Relaxed structures from a DFT study of interstitial Ru in InP (F-43m)

They can include metastable forms and reference structures, such as a clean host or a free molecule. Learned potentials proposed many of the starting structures, and made any amorphous part.

A periodic cell (In27P27Ru, charge +2), relaxed in r2SCAN+rVV10:
55
Lattice="-8.8286 0 8.8286 0 8.8286 8.8286 -8.8286 8.8286 0" pbc="T T T"
In -5.874 5.867 0.188
In -2.93 0.121 2.88
In -5.899 8.802 2.949
In -5.878 2.95 2.969
In -8.823 5.899 2.95
In -2.939 5.854 2.957
P -4.41 4.404 4.432
P -7.353 7.34 4.424
P -10.281 10.315 4.442
In -5.911 0.14 5.87
In -8.802 2.95 5.896
In -2.953 2.943 5.896
In -11.581 5.861 5.909
In -5.881 5.883 5.89
In -0.133 5.907 5.894
In -8.828 8.801 5.879
In -2.922 8.776 5.912
In -5.844 11.495 5.934
P -7.338 4.404 7.363
P -4.402 7.321 7.372
P -10.257 7.359 7.407
P -7.377 10.204 7.418
P -13.226 10.281 7.379
P -10.297 13.207 7.382
In -5.877 2.946 8.825
In -8.81 5.852 8.836
In -11.761 8.813 8.843
In -8.808 11.752 8.836
In -11.764 14.703 8.841
In -8.902 0.128 8.851
In -5.861 8.774 8.853
P -10.332 4.408 10.269
P -13.202 7.362 10.343
P -7.383 7.353 10.305
P -16.161 10.316 10.322
P -10.309 10.306 10.296
P -4.449 10.347 10.257
P -13.223 13.211 10.313
P -7.381 13.2 10.348
P -10.302 16.187 10.302
In -5.88 5.91 11.651
In -8.84 3.002 11.759
In -8.847 8.838 11.756
In -11.767 11.754 11.799
P -10.301 7.354 13.216
P -13.188 10.206 13.226
P -7.384 10.302 13.217
P -10.252 13.201 13.223
P -13.199 16.067 13.328
P -16.002 13.212 13.442
Ru -14.945 14.991 14.492
P -13.498 13.449 15.933
P -10.348 10.351 16.15
P -16.12 16.069 16.231
In -11.882 11.893 17.554

A periodic cell (In27P27Ru, charge +2, atomic moments summing to 1.6 μB), relaxed in r2SCAN+rVV10:
55
Lattice="-8.8286 0 8.8286 0 8.8286 8.8286 -8.8286 8.8286 0" pbc="T T T"
In -5.931 5.88 0.108
In -2.906 0.198 2.909
In -5.909 8.775 2.935
In -5.904 2.972 2.962
In -2.958 5.864 2.951
P -4.432 4.417 4.431
P -7.376 7.335 4.421
P -10.254 10.362 4.471
In -5.918 0.188 5.885
In -8.843 2.976 5.901
In -2.96 2.977 5.902
In -11.695 5.883 5.872
In -5.9 5.89 5.897
In -0.104 5.904 5.932
In -8.862 8.778 5.886
In -2.926 8.771 5.917
In -5.882 11.457 5.918
P -7.366 4.419 7.366
P -10.325 7.336 7.385
P -4.416 7.327 7.379
P -7.41 10.18 7.425
P -13.235 10.319 7.39
P -10.31 13.221 7.407
In -5.893 2.98 8.835
In -8.845 5.869 8.839
In -11.788 8.819 8.836
In -8.837 11.734 8.841
In -8.885 0.198 8.893
In -5.878 8.771 8.868
In -11.762 14.739 8.86
P -10.314 4.406 10.308
P -13.239 7.333 10.3
P -7.391 7.336 10.323
P -10.323 10.283 10.306
P -4.469 10.351 10.27
P -13.216 13.222 10.314
P -7.409 13.215 10.323
P -10.306 16.237 10.318
P -16.148 10.359 10.367
In -5.862 5.906 11.688
In -8.854 8.823 11.772
In -11.79 11.735 11.793
In -17.606 11.886 11.838
In -8.857 14.733 11.775
P -10.302 7.332 13.233
P -13.204 10.179 13.218
P -7.413 10.326 13.221
P -10.31 13.217 13.222
P -13.213 16.172 13.241
P -15.969 13.283 13.484
Ru -14.766 15.036 14.685
P -13.454 13.302 16.003
P -10.36 10.352 16.162
P -16.213 16.169 16.242
In -11.852 11.868 17.61

A periodic cell (In27P27Ru, charge +4, atomic moments summing to 1.7 μB), relaxed in r2SCAN+rVV10:
55
Lattice="-8.8286 0 8.8286 0 8.8286 8.8286 -8.8286 8.8286 0" pbc="T T T"
In -0.111 0.142 0.094
In -5.908 5.916 0.236
In -2.879 0.144 2.862
In -0.05 2.955 2.909
In -5.886 2.96 2.988
In -8.822 5.907 2.981
In -2.966 5.875 2.979
In -5.911 8.814 2.979
P -4.433 4.422 4.437
P -7.364 7.353 4.439
P -10.295 10.32 4.471
In -5.897 0.151 5.895
In -8.806 2.958 5.91
In -2.986 2.962 5.891
In -11.569 5.907 5.895
In -5.896 5.895 5.898
In -0.222 5.917 5.904
In -8.825 8.817 5.89
In -2.972 8.82 5.913
In -5.899 11.574 5.904
P -7.357 4.42 7.362
P -10.282 7.389 7.414
P -4.434 7.356 7.364
P -13.229 10.296 7.396
P -7.402 10.276 7.403
P -10.339 13.211 7.398
In -5.908 2.958 8.81
In -8.816 5.876 8.823
In -2.98 5.907 8.819
In -5.884 8.822 8.823
In -8.847 11.777 8.85
In -11.765 2.985 8.863
In -11.765 8.848 8.863
P -10.308 4.458 10.312
P -13.211 7.391 10.35
P -7.407 7.398 10.285
P -16.154 10.313 10.328
P -10.317 10.323 10.314
P -4.466 10.331 10.288
P -13.23 13.207 10.287
P -7.396 13.207 10.349
P -10.315 16.153 10.315
In -5.892 5.918 11.572
In -8.86 8.858 11.762
In -11.782 11.775 11.785
P -10.336 7.399 13.218
P -13.227 10.274 13.229
P -7.39 10.298 13.232
P -10.278 13.204 13.233
P -13.291 16.051 13.315
P -16.081 13.319 13.377
Ru -14.739 14.763 14.714
P -13.376 13.331 16.08
P -10.335 10.331 16.158
P -16.136 16.053 16.16

A periodic cell (In27P27Ru, charge +4, atomic moments summing to 3.1 μB), relaxed in r2SCAN+rVV10:
55
Lattice="-8.8286 0 8.8286 0 8.8286 8.8286 -8.8286 8.8286 0" pbc="T T T"
In -2.913 2.917 0.037
In -0.079 0.103 0.08
In -5.894 5.912 0.177
In -2.866 0.106 2.868
In -0.038 2.918 2.909
In -5.877 2.963 2.958
In -8.807 5.888 2.969
In -2.959 5.863 2.961
In -5.895 8.794 2.967
P -4.416 4.401 4.422
P -7.348 7.329 4.431
P -10.282 10.292 4.466
In -5.889 0.219 5.886
In -8.82 2.961 5.897
In -2.955 2.963 5.883
In -11.599 5.912 5.88
In -5.886 5.866 5.89
In -0.173 5.914 5.892
In -8.809 8.794 5.884
In -2.964 8.794 5.894
In -5.892 11.561 5.885
P -7.356 4.4 7.357
P -4.422 7.329 7.351
P -10.278 7.374 7.402
P -13.205 10.317 7.401
P -7.388 10.256 7.394
P -10.31 13.214 7.382
In -5.896 2.962 8.822
In -8.814 5.862 8.815
In -2.964 5.887 8.811
In -5.878 8.793 8.81
In -8.83 11.768 8.832
In -11.755 8.841 8.851
P -10.302 4.429 10.302
P -13.203 7.375 10.328
P -7.401 7.378 10.279
P -16.142 10.292 10.322
P -10.305 10.32 10.299
P -4.46 10.293 10.286
P -13.224 13.213 10.293
P -7.378 13.212 10.317
P -10.3 16.131 10.306
In -5.883 5.916 11.6
In -8.854 8.847 11.749
In -11.773 11.768 11.773
P -10.323 7.377 13.203
P -13.213 10.256 13.216
P -7.4 10.319 13.203
P -10.289 13.212 13.225
P -16.103 13.282 13.329
P -13.301 16.136 13.306
Ru -14.716 14.737 14.718
P -10.319 10.292 16.144
P -13.332 13.287 16.1
P -16.127 16.136 16.132

A periodic cell (In27P27Ru), relaxed in r2SCAN+rVV10:
55
Lattice="-8.8286 0 8.8286 0 8.8286 8.8286 -8.8286 8.8286 0" pbc="T T T"
In -0.072 0.097 0.069
In -5.903 8.803 2.906
In -5.894 2.941 2.958
P -4.415 4.414 4.414
P -7.361 7.347 4.404
P -10.296 10.317 4.404
In -5.822 11.554 5.798
In -8.809 2.918 5.903
In -2.954 2.942 5.884
In -5.884 5.889 5.879
In -8.854 8.814 5.868
In -2.908 8.805 5.907
In -14.754 8.852 5.952
In -8.851 14.755 5.97
P -10.307 7.305 7.335
P -7.346 10.245 7.345
P -7.349 4.409 7.355
P -4.406 7.344 7.359
P -13.235 10.297 7.373
P -10.301 13.211 7.368
In -5.897 2.926 8.813
In -11.825 3.057 8.804
In -8.812 5.891 8.832
In -11.774 8.794 8.806
In -5.88 8.806 8.844
In -8.807 11.751 8.809
In -11.75 14.703 8.798
In -5.951 14.75 8.854
P -13.167 13.166 10.231
P -10.308 4.443 10.301
P -13.247 7.345 10.289
P -7.312 7.304 10.332
P -10.247 10.226 10.262
P -16.194 10.349 10.347
P -4.429 10.329 10.277
P -7.364 13.216 10.3
P -10.32 16.164 10.315
In -2.945 8.853 11.727
In -11.726 11.712 11.733
In -14.526 14.691 11.659
In -8.804 14.707 11.747
In -8.803 3.055 11.799
In -11.774 5.907 11.782
In -8.795 8.792 11.788
P -13.17 10.185 13.171
P -10.22 13.164 13.175
P -10.282 7.344 13.26
P -7.354 10.284 13.256
P -13.256 16.259 13.338
P -16.187 13.254 13.43
Ru -14.312 14.28 14.288
In -11.635 14.684 14.553
P -13.406 13.287 16.148
P -10.351 10.354 16.201
P -16.267 16.275 16.281

A periodic cell (In27P27Ru, atomic moments summing to 1.6 μB), relaxed in r2SCAN+rVV10:
55
Lattice="-8.8286 0 8.8286 0 8.8286 8.8286 -8.8286 8.8286 0" pbc="T T T"
In -5.944 5.939 0.017
In -0.058 0.075 0.055
In -5.881 2.947 2.938
In -5.891 8.805 2.927
P -4.41 4.411 4.412
P -7.358 7.346 4.409
P -10.295 10.303 4.411
In -5.911 0.052 5.92
In -8.807 2.931 5.888
In -2.937 2.948 5.881
In -5.883 5.883 5.88
In -0.016 5.932 5.943
In -8.845 8.816 5.873
In -2.927 8.805 5.893
In -5.862 11.6 5.857
P -10.296 7.327 7.345
P -7.35 4.406 7.356
P -4.409 7.343 7.358
P -7.364 10.248 7.367
P -13.223 10.303 7.365
P -10.287 13.23 7.361
In -5.882 2.932 8.809
In -11.784 2.979 8.81
In -8.819 5.885 8.829
In -2.919 5.883 8.803
In -11.772 8.804 8.813
In -5.876 8.811 8.845
In -8.821 11.758 8.823
P -13.178 13.185 10.24
P -10.296 4.417 10.296
P -13.241 7.349 10.3
P -7.33 7.322 10.311
P -10.27 10.248 10.283
P -16.173 10.325 10.324
P -4.413 10.304 10.294
P -7.357 13.232 10.29
P -10.313 16.173 10.313
In -14.611 14.66 11.656
In -8.805 14.711 11.747
In -8.81 2.979 11.777
In -11.767 5.887 11.769
In -8.803 8.8 11.781
In -2.948 8.827 11.769
In -11.749 11.732 11.757
P -10.297 7.348 13.246
P -13.204 10.225 13.206
P -7.357 10.303 13.233
P -10.236 13.189 13.188
P -16.222 13.275 13.324
P -13.281 16.249 13.297
Ru -14.305 14.26 14.315
In -11.644 14.672 14.625
P -10.326 10.327 16.176
P -13.324 13.28 16.222
P -16.245 16.275 16.246

A periodic cell (In27P27Ru, charge -2), relaxed in r2SCAN+rVV10:
55
Lattice="-8.8286 0 8.8286 0 8.8286 8.8286 -8.8286 8.8286 0" pbc="T T T"
In -5.855 8.742 2.896
P -4.377 4.389 4.387
P -7.347 7.304 4.386
P -10.265 10.25 4.369
In -11.562 5.935 5.907
In -5.857 5.863 5.866
In -8.819 8.79 5.857
In -2.904 8.761 5.862
In -11.725 11.737 5.851
In -6.025 11.529 5.992
P -7.343 4.404 7.346
P -13.212 10.277 7.319
P -10.218 13.211 7.284
P -4.382 7.313 7.357
P -10.261 7.426 7.423
P -7.462 10.197 7.469
In -8.821 5.875 8.835
In -5.839 8.809 8.832
In -14.683 11.745 8.784
In -11.688 14.66 8.757
In -11.705 8.937 8.915
In -8.92 11.728 8.922
P -13.216 13.249 10.184
P -7.28 13.208 10.223
P -10.242 16.14 10.25
P -10.254 4.342 10.279
P -13.19 7.322 10.259
P -7.415 7.441 10.265
P -16.134 10.243 10.26
P -4.344 10.26 10.281
P -10.489 10.508 10.482
In -5.895 5.94 11.551
In -11.718 5.855 11.727
In -8.92 8.944 11.703
In -5.844 11.741 11.73
In -8.755 14.656 11.693
In -17.569 11.733 11.76
In -11.75 17.556 11.762
In -12.486 12.367 12.482
P -16.138 13.271 13.117
P -10.264 7.337 13.199
P -7.321 10.285 13.212
P -10.192 13.256 13.22
P -13.232 16.124 13.225
P -13.336 10.119 13.327
Ru -14.088 13.878 14.085
In -8.753 5.853 14.607
In -14.657 17.635 14.648
In -8.789 11.752 14.681
P -10.259 10.254 16.142
P -13.135 13.245 16.13
P -16.129 16.145 16.131
In -11.747 11.756 17.581
In -14.607 14.671 17.573
In -17.603 17.62 17.6

A periodic cell (In27P27Ru, charge -1, atomic moments summing to 0.8 μB), relaxed in r2SCAN+rVV10:
55
Lattice="-8.8286 0 8.8286 0 8.8286 8.8286 -8.8286 8.8286 0" pbc="T T T"
In -0.066 0.09 0.063
P -4.415 4.407 4.414
P -7.36 7.35 4.403
P -10.293 10.313 4.408
In -5.826 11.625 5.81
In -8.813 2.92 5.895
In -5.885 5.888 5.88
In -8.849 8.822 5.877
In -11.777 11.76 5.889
In -8.816 14.734 5.936
P -10.305 7.309 7.327
P -7.341 10.263 7.339
P -7.353 4.408 7.359
P -4.406 7.349 7.359
P -13.245 10.285 7.367
P -10.294 13.22 7.359
In -11.839 3.042 8.806
In -8.827 5.893 8.839
In -11.772 8.791 8.804
In -5.886 8.819 8.843
In -14.716 11.755 8.818
In -8.809 11.751 8.808
In -11.744 14.706 8.802
In -5.923 14.73 8.823
P -13.177 13.185 10.235
P -10.305 4.421 10.304
P -13.249 7.344 10.291
P -7.313 7.308 10.32
P -10.258 10.234 10.27
P -16.193 10.347 10.345
P -4.42 10.315 10.288
P -7.357 13.219 10.296
P -10.32 16.177 10.318
In -14.722 8.812 11.74
In -11.736 11.73 11.74
In -14.579 14.668 11.694
In -8.806 14.707 11.741
In -8.803 3.037 11.82
In -11.767 5.899 11.774
In -8.795 8.79 11.783
In -2.96 8.837 11.768
In -5.896 11.757 11.781
P -13.185 10.213 13.186
P -10.225 13.181 13.183
P -10.284 7.344 13.261
P -7.353 10.275 13.262
P -13.243 16.266 13.294
P -16.184 13.264 13.351
Ru -14.325 14.325 14.318
In -11.676 14.66 14.594
In -11.742 8.814 14.725
In -14.74 17.633 14.76
P -10.349 10.35 16.2
P -13.344 13.278 16.163
P -16.267 16.263 16.28

A periodic cell (In27P27Ru, charge +1, atomic moments summing to 0.9 μB), relaxed in r2SCAN+rVV10:
55
Lattice="-8.8286 0 8.8286 0 8.8286 8.8286 -8.8286 8.8286 0" pbc="T T T"
In -5.913 5.877 0.133
In -2.923 0.108 2.901
In -8.827 5.893 2.95
In -5.891 8.807 2.948
In -5.875 2.943 2.956
In -2.944 5.863 2.958
P -4.408 4.392 4.434
P -7.349 7.336 4.426
P -10.264 10.316 4.43
In -8.82 2.945 5.9
In -11.643 5.878 5.866
In -5.881 5.871 5.899
In -0.108 5.938 5.94
In -8.826 8.808 5.885
In -2.944 8.805 5.901
In -5.87 11.615 5.904
In -11.776 11.75 5.895
P -7.346 4.392 7.372
P -10.273 7.342 7.381
P -4.404 7.329 7.373
P -7.365 10.249 7.389
P -13.252 10.255 7.35
P -10.307 13.203 7.376
In -8.874 0.11 8.849
In -8.819 5.865 8.837
In -11.779 8.797 8.824
In -5.873 8.805 8.836
In -8.825 11.748 8.841
In -14.706 11.751 8.827
In -11.761 14.705 8.843
P -10.309 4.414 10.296
P -13.224 7.341 10.329
P -7.363 7.352 10.291
P -16.172 10.314 10.336
P -10.306 10.264 10.297
P -4.431 10.325 10.27
P -13.228 13.205 10.298
P -7.378 13.198 10.342
P -10.296 16.193 10.305
In -5.831 5.943 11.668
In -8.817 3.018 11.78
In -8.834 8.809 11.773
In -11.762 11.749 11.779
P -10.316 7.35 13.241
P -13.217 10.25 13.236
P -7.385 10.311 13.22
P -10.265 13.2 13.228
P -13.155 16.125 13.26
P -16.077 13.229 13.359
Ru -14.926 14.966 14.508
In -5.933 8.915 14.669
P -13.359 13.352 16.074
P -10.337 10.326 16.17
P -16.177 16.122 16.278
In -11.829 11.86 17.605

A periodic cell (In27P27Ru, charge +1, atomic moments summing to 2.4 μB), relaxed in r2SCAN+rVV10:
55
Lattice="-8.8286 0 8.8286 0 8.8286 8.8286 -8.8286 8.8286 0" pbc="T T T"
In -5.936 5.873 0.078
In -2.91 0.133 2.907
In -5.889 2.956 2.947
In -2.949 5.869 2.944
In -5.898 8.79 2.934
P -4.415 4.403 4.421
P -7.365 7.33 4.413
P -10.259 10.339 4.443
In -11.694 5.872 5.841
In -5.906 0.118 5.874
In -8.827 2.955 5.888
In -2.947 2.953 5.895
In -5.888 5.878 5.888
In -0.073 5.879 5.929
In -8.846 8.789 5.881
In -2.924 8.784 5.903
In -5.877 11.555 5.901
P -7.354 4.404 7.361
P -10.306 7.326 7.365
P -4.407 7.327 7.37
P -7.384 10.208 7.398
P -13.234 10.299 7.369
P -10.306 13.21 7.395
In -5.879 2.954 8.828
In -8.829 5.868 8.83
In -11.786 8.8 8.819
In -8.833 11.728 8.836
In -8.868 0.133 8.865
In -5.873 8.785 8.854
In -11.752 14.727 8.851
P -10.307 4.406 10.298
P -13.245 7.328 10.298
P -7.362 7.325 10.311
P -10.305 10.246 10.298
P -16.16 10.339 10.344
P -4.438 10.338 10.267
P -13.209 13.213 10.299
P -7.393 13.207 10.315
P -10.298 16.228 10.305
In -5.845 5.88 11.707
In -8.801 3.01 11.801
In -8.827 8.802 11.777
In -11.768 11.728 11.77
In -8.848 14.725 11.757
P -10.295 7.325 13.241
P -13.207 10.21 13.221
P -7.383 10.313 13.22
P -10.289 13.205 13.212
P -13.162 16.193 13.195
P -16.053 13.247 13.381
Ru -14.746 15.018 14.679
P -13.364 13.282 16.07
P -10.339 10.337 16.165
P -16.242 16.191 16.264
In -11.82 11.835 17.614

A periodic cell (In27P27Ru, charge +3, atomic moments summing to 0.8 μB), relaxed in r2SCAN+rVV10:
55
Lattice="-8.8286 0 8.8286 0 8.8286 8.8286 -8.8286 8.8286 0" pbc="T T T"
In -5.908 5.879 0.142
In -2.898 0.204 2.885
In -5.913 8.771 2.933
In -5.905 2.988 2.973
In -8.851 5.916 2.95
In -2.962 5.869 2.959
P -4.431 4.428 4.436
P -7.374 7.338 4.423
P -10.271 10.354 4.484
In -5.905 0.227 5.895
In -8.835 2.991 5.897
In -2.964 2.994 5.907
In -11.661 5.882 5.892
In -5.899 5.898 5.9
In -0.13 5.885 5.904
In -8.858 8.774 5.883
In -2.922 8.76 5.917
In -5.874 11.392 5.917
P -7.365 4.427 7.366
P -4.412 7.328 7.379
P -10.323 7.351 7.396
P -7.413 10.165 7.434
P -13.221 10.336 7.405
P -10.303 13.224 7.414
In -5.892 2.994 8.83
In -8.842 5.872 8.834
In -11.777 8.837 8.848
In -8.825 11.737 8.84
In -8.915 0.206 8.902
In -5.874 8.758 8.869
In -11.767 14.739 8.857
P -10.323 4.419 10.301
P -13.227 7.348 10.303
P -7.401 7.344 10.326
P -10.315 10.301 10.311
P -4.487 10.355 10.274
P -13.214 13.225 10.319
P -7.409 13.223 10.324
P -10.31 16.232 10.317
P -16.141 10.353 10.351
In -5.896 5.886 11.664
In -8.824 3.013 11.795
In -8.853 8.84 11.771
In -11.788 11.739 11.795
P -10.295 7.341 13.224
P -13.19 10.162 13.205
P -7.412 10.336 13.222
P -10.31 13.226 13.217
P -13.257 16.148 13.28
P -15.931 13.276 13.526
Ru -14.763 14.986 14.692
P -13.504 13.316 15.95
P -10.359 10.358 16.146
P -16.174 16.144 16.202
In -11.843 11.849 17.624

A periodic cell (In27P27Ru, charge +3, atomic moments summing to 2.3 μB), relaxed in r2SCAN+rVV10:
55
Lattice="-8.8286 0 8.8286 0 8.8286 8.8286 -8.8286 8.8286 0" pbc="T T T"
In -0.077 0.158 0.082
In -5.881 5.88 0.105
In -2.867 0.157 2.867
In -5.886 2.985 2.935
In -8.829 5.888 2.949
In -2.95 5.862 2.947
In -5.897 8.761 2.94
P -4.414 4.406 4.415
P -7.359 7.316 4.419
P -10.262 10.32 4.461
In -5.89 0.281 5.884
In -8.842 2.986 5.892
In -2.935 2.986 5.885
In -11.675 5.882 5.896
In -5.887 5.867 5.887
In -0.102 5.883 5.885
In -8.839 8.763 5.879
In -2.933 8.754 5.899
In -5.88 11.45 5.895
P -7.36 4.408 7.361
P -10.308 7.343 7.389
P -4.412 7.311 7.363
P -7.4 10.177 7.41
P -13.199 10.351 7.406
P -10.284 13.222 7.389
In -5.891 2.986 8.84
In -8.831 5.864 8.825
In -11.768 8.827 8.84
In -5.876 8.754 8.842
In -8.82 11.732 8.825
In -11.771 14.712 8.831
P -10.307 4.405 10.297
P -13.217 7.341 10.299
P -7.389 7.337 10.308
P -16.141 10.319 10.344
P -10.301 10.287 10.301
P -4.461 10.314 10.268
P -13.214 13.223 10.319
P -7.388 13.228 10.291
P -10.299 16.178 10.303
In -5.891 5.883 11.67
In -8.817 2.987 11.784
In -8.841 8.825 11.763
In -11.778 11.731 11.781
P -10.294 7.336 13.215
P -13.192 10.176 13.203
P -7.41 10.354 13.196
P -10.317 13.227 13.218
P -13.279 16.203 13.284
P -16.012 13.218 13.42
Ru -14.731 14.947 14.702
P -13.407 13.237 16.027
P -10.337 10.314 16.143
P -16.147 16.203 16.155
In -11.792 11.797 17.644

A periodic cell (In27P27Ru, charge +2), relaxed in r2SCAN+rVV10:
55
Lattice="-8.8286 0 8.8286 0 8.8286 8.8286 -8.8286 8.8286 0" pbc="T T T"
In -8.82 5.956 2.908
In -8.816 11.755 2.947
In -5.892 3.072 2.976
In -11.8 8.834 3.017
In -5.856 8.797 2.952
P -7.326 7.347 4.433
P -10.292 10.27 4.385
P -4.37 4.456 4.458
In -8.735 3.103 5.81
In -8.854 8.79 5.863
In -11.789 11.704 5.855
In -5.897 11.745 5.877
In -8.835 14.67 5.89
In -5.794 5.996 5.968
P -10.319 7.34 7.346
P -13.248 10.254 7.339
P -7.401 10.284 7.306
P -10.272 13.124 7.304
P -7.301 4.458 7.398
P -4.169 7.516 7.653
In -11.751 3.091 8.822
In -14.679 5.889 8.817
In -8.864 5.883 8.816
In -17.489 8.835 8.8
In -11.769 8.821 8.823
In -6.096 8.792 8.825
In -14.725 11.706 8.806
In -8.821 11.725 8.842
In -11.785 14.41 8.813
Ru -2.741 9.102 8.952
P -10.467 16.188 10.078
P -4.448 10.182 10.204
P -10.278 4.408 10.33
P -13.225 7.344 10.296
P -7.419 7.296 10.338
P -16.163 10.276 10.338
P -10.297 10.269 10.303
P -13.286 13.123 10.338
P -7.365 13.261 10.253
In -14.727 14.67 11.747
In -11.757 5.903 11.769
In -8.838 8.831 11.786
In -11.748 11.722 11.788
P -10.27 7.322 13.249
P -7.334 10.307 13.224
P -16.183 13.219 13.246
P -10.311 13.279 13.194
P -13.267 16.141 13.213
P -13.246 10.282 13.252
In -11.748 8.819 14.626
In -5.882 8.814 14.685
In -11.775 14.72 14.697
P -13.253 13.231 16.147
P -16.158 16.134 16.148
P -10.255 10.241 16.16

A periodic cell (In27P27Ru, charge +2), relaxed in r2SCAN+rVV10:
55
Lattice="-8.8286 0 8.8286 0 8.8286 8.8286 -8.8286 8.8286 0" pbc="T T T"
In -8.808 5.922 2.946
In -11.721 8.811 2.939
In -5.795 3.008 2.998
P -7.314 7.346 4.396
P -10.296 10.313 4.388
P -4.326 4.473 4.463
In -8.891 8.749 5.761
In -8.818 2.941 5.89
In -5.866 5.91 5.895
In -14.672 8.807 5.906
In -11.727 11.769 5.896
P -7.32 4.387 7.318
P -10.354 7.296 7.262
P -7.458 10.152 7.322
P -13.227 10.311 7.331
P -4.383 7.371 7.369
P -10.249 13.227 7.376
In -8.926 5.757 8.683
In -11.851 8.745 8.733
In -11.723 2.947 8.806
In -5.883 2.923 8.807
In -14.673 5.917 8.817
In -17.631 8.83 8.819
In -11.731 14.722 8.826
In -5.662 8.943 8.881
In -8.707 11.961 8.925
Ru -8.406 9.224 9.214
P -7.523 7.331 10.09
P -10.295 10.15 10.172
P -10.289 4.393 10.298
P -13.221 7.342 10.309
P -16.164 10.289 10.283
P -13.239 13.241 10.255
P -10.268 16.183 10.289
P -4.313 10.374 10.373
P -7.247 13.318 10.378
In -5.885 5.924 11.738
In -14.706 8.826 11.741
In -17.637 11.751 11.74
In -11.716 5.909 11.754
In -11.762 11.809 11.774
In -8.728 8.934 11.962
P -10.241 7.365 13.241
P -13.221 10.268 13.231
P -16.191 13.24 13.214
P -10.254 13.222 13.211
P -13.247 16.191 13.2
P -7.239 10.369 13.311
In -11.824 14.65 14.624
In -11.732 8.833 14.712
In -14.676 11.808 14.694
In -17.618 14.717 14.73
P -10.27 10.291 16.178
P -13.235 13.222 16.198
P -16.155 16.183 16.188

A periodic cell (In27P27Ru, charge +1, atomic moments summing to 2.4 μB), relaxed in r2SCAN+rVV10:
55
Lattice="-8.8286 0 8.8286 0 8.8286 8.8286 -8.8286 8.8286 0" pbc="T T T"
Ru -6.07 5.92 2.575
In -0.01 2.94 2.942
P -4.458 4.449 4.424
P -7.268 7.248 4.416
P -10.305 10.284 4.402
In -8.84 8.799 5.849
In -8.829 2.944 5.89
In -2.94 2.95 5.882
In -2.935 8.823 5.9
In -5.899 11.753 5.858
In -5.861 5.87 6.041
P -10.294 7.295 7.32
P -7.341 10.246 7.317
P -13.259 10.294 7.336
P -10.298 13.246 7.346
P -7.372 4.376 7.401
P -4.377 7.372 7.413
In -11.742 8.838 8.744
In -8.857 11.716 8.745
In -8.84 5.871 8.848
In -14.707 11.752 8.845
In -2.962 11.78 8.83
In -11.757 14.696 8.849
In -5.893 8.826 8.85
P -10.318 4.399 10.309
P -13.202 7.348 10.307
P -7.364 7.339 10.298
P -16.203 10.29 10.298
P -10.303 10.274 10.279
P -4.423 10.307 10.302
P -13.24 13.227 10.3
P -7.389 13.186 10.282
P -10.31 16.208 10.291
In -11.776 11.745 11.746
In -11.718 5.883 11.801
In -5.891 5.875 11.761
In -8.832 8.819 11.757
In -2.964 8.834 11.766
In -14.723 8.891 11.768
In -5.884 11.73 11.8
In -8.935 14.725 11.772
P -13.225 10.281 13.25
P -7.382 10.293 13.241
P -16.189 13.229 13.231
P -10.316 13.204 13.237
P -13.251 16.173 13.226
P -10.285 7.365 13.261
In -8.823 5.873 14.697
In -5.885 8.837 14.675
In -11.795 14.689 14.681
P -16.219 16.227 16.135
P -10.314 10.313 16.187
P -13.255 13.214 16.157
In -14.711 14.774 17.493
In -8.841 8.843 17.645

A periodic cell (In27P27Ru, charge +1, atomic moments summing to 2.3 μB), relaxed in r2SCAN+rVV10:
55
Lattice="-8.8286 0 8.8286 0 8.8286 8.8286 -8.8286 8.8286 0" pbc="T T T"
In -0.047 2.909 2.905
In -2.977 5.852 2.896
P -4.449 4.386 4.364
P -7.406 7.469 4.448
P -10.376 10.289 4.364
Ru -5.484 8.63 5.484
In -3 2.923 5.85
In -5.912 5.815 5.82
In -8.799 14.62 5.842
In -9.012 8.819 5.89
In -5.955 11.645 5.885
P -7.395 4.423 7.326
P -10.4 7.293 7.344
P -13.288 10.271 7.313
P -10.333 13.209 7.302
P -4.517 7.446 7.355
P -7.457 10.224 7.371
In -2.94 5.908 8.738
In -5.914 14.628 8.731
In -5.907 2.943 8.765
In -8.884 5.876 8.802
In -11.836 8.804 8.786
In -2.983 11.729 8.794
In -8.908 11.755 8.828
In -5.984 8.812 8.92
P -13.269 7.257 10.204
P -16.221 10.305 10.228
P -13.269 13.267 10.211
P -10.335 4.367 10.254
P -7.424 7.289 10.323
P -10.35 10.236 10.281
P -4.451 10.28 10.284
P -7.377 13.209 10.256
P -10.316 16.189 10.255
In -14.696 8.81 11.551
In -11.711 11.878 11.647
In -2.99 8.793 11.733
In -5.928 11.745 11.741
In -8.797 14.741 11.706
In -8.858 8.801 11.762
In -14.742 14.66 11.753
P -13.172 10.307 13.124
P -10.266 7.243 13.192
P -7.386 10.271 13.213
P -16.178 13.133 13.204
P -10.271 13.27 13.208
P -13.279 16.144 13.203
In -11.59 8.79 14.637
In -5.916 8.793 14.668
In -8.836 11.767 14.671
In -11.832 14.661 14.665
P -13.279 13.137 16.11
P -16.203 16.13 16.132
P -10.283 10.294 16.165
In -8.826 8.793 17.603
